Relaxed structures: La4S5O

Films of La4S5O with (010) faces were cut to different thicknesses. Each has the bulk's composition, and bare surfaces. Indices refer to the conventional cell of the ordered crystal (Cm). The in-plane lattice was held at the bulk's, and all atoms relaxed.

The (010) surface of La4S5O (Cm), 4.3 Å film, relaxed in PBE (VASP):
20
Lattice="15.4407 -0.0002 0 -0.218 7.7871 0 0 0 15.1421" pbc="T T F"
S 4.937 1.164 5.646
S 12.366 1.169 5.908
S 2.798 6.184 6.244
La 2.219 1.065 6.359
S 14.916 4.479 6.72
La 9.828 0.674 6.906
S 7.54 4.525 6.984
La 5.523 6.537 7.072
La 13.123 6.599 7.301
O 10.584 6.538 7.462
O 2.973 2.645 7.68
La 5.511 2.706 7.841
La 13.352 2.643 8.07
S 15.37 0.632 8.158
La 1.999 4.568 8.236
S 7.305 0.586 8.423
La 9.83 4.958 8.783
S 10.628 2.29 8.898
S 4.536 5.063 9.235
S 12.548 5.058 9.496

The (010) surface of La4S5O (Cm), 6.4 Å film, relaxed in PBE (VASP):
30
Lattice="15.4407 -0.0002 0 -0.218 7.7871 0 0 0 17.2843" pbc="T T F"
S 12.934 0.83 6.103
S 1.646 6.562 6.115
S 4.803 1.381 6.185
La 10.202 0.863 6.458
La 14.288 6.346 6.549
La 5.699 6.632 6.614
La 2.062 1.509 6.714
S 0.001 3.564 6.705
S 7.219 4.335 6.733
O 9.749 6.718 6.947
S 0.151 0.194 8.642
S 7.309 0.171 8.642
La 13.58 2.421 8.642
S 10.627 2.526 8.642
O 2.69 2.599 8.642
La 5.632 2.755 8.642
La 1.686 4.892 8.642
La 9.301 5.279 8.642
S 12.824 5.27 8.642
S 4.389 5.433 8.642
O 9.749 6.718 10.337
La 2.062 1.509 10.571
S 0.001 3.564 10.579
S 7.219 4.335 10.551
La 14.288 6.346 10.735
La 5.699 6.632 10.671
La 10.202 0.863 10.827
S 4.803 1.381 11.099
S 12.934 0.83 11.181
S 1.646 6.562 11.169

The (010) surface of La4S5O (Cm), 8.6 Å film, relaxed in PBE (VASP):
40
Lattice="15.4407 -0.0002 0 -0.218 7.7871 0 0 0 19.4264" pbc="T T F"
La 10.616 0.868 5.764
S 13.354 0.88 5.918
S 4.63 1.423 6.343
S 7.084 4.524 6.519
O 9.9 6.848 6.49
S 2.094 6.513 6.702
La 14.514 6.374 6.796
La 5.113 6.496 6.818
S 0.105 3.7 6.904
La 1.996 1.539 7.308
S 10.385 2.562 7.898
La 9.375 5.414 8.123
La 6.085 2.616 8.38
La 13.371 2.634 8.39
S 12.564 5.363 8.45
S 7.048 7.681 8.624
S 0.139 0.029 9.036
S 4.503 4.919 8.96
O 2.192 2.61 9.23
La 1.718 4.877 9.155
O 9.803 6.504 10.197
La 9.547 0.984 10.272
S 7.751 3.922 10.39
S 12.332 1.025 10.466
S 14.877 3.787 10.802
S 4.953 1.47 10.976
La 5.542 6.528 11.037
La 13.697 6.509 11.047
La 1.764 1.521 11.304
S 2.556 6.455 11.529
La 9.608 5.433 12.118
S 7.716 7.594 12.522
La 6.902 2.48 12.63
La 12.943 2.603 12.608
S 9.923 2.619 12.724
S 14.913 0.63 12.907
O 2.289 2.954 12.936
S 12.241 5.317 13.083
S 5.524 4.774 13.508
La 2.786 4.761 13.662
